Relaxed structures: SiGe

In SiGe, every Ge atom was replaced by C or Sn. Each began in the structure of SiGe, and the atoms and the lattice relaxed within its symmetry.

SiGe (R-3m), relaxed in PBE (VASP):
{"group": "R-3m", "cell": {"a": 3.961, "c": 19.383}, "sites": [["Ge", "6c", 0, 0, 0.0643], ["Si", "6c", 0, 0, 0.4391]]}

SiGe (R-3m), relaxed in r2SCAN (VASP):
{"group": "R-3m", "cell": {"a": 3.924, "c": 19.197}, "sites": [["Ge", "6c", 0, 0, 0.0641], ["Si", "6c", 0, 0, 0.4389]]}

SiC (R-3m), relaxed in PBE (VASP):
{"group": "R-3m", "cell": {"a": 3.097, "c": 16.022}, "sites": [["C", "6c", 0, 0, 0.0504], ["Si", "6c", 0, 0, 0.4255]]}

SiSn (R-3m), relaxed in PBE (VASP):
{"group": "R-3m", "cell": {"a": 4.29, "c": 20.962}, "sites": [["Si", "6c", 0, 0, 0.4437], ["Sn", "6c", 0, 0, 0.0685]]}

SiSn (R-3m), relaxed in r2SCAN (VASP):
{"group": "R-3m", "cell": {"a": 4.252, "c": 20.781}, "sites": [["Si", "6c", 0, 0, 0.4436], ["Sn", "6c", 0, 0, 0.0683]]}
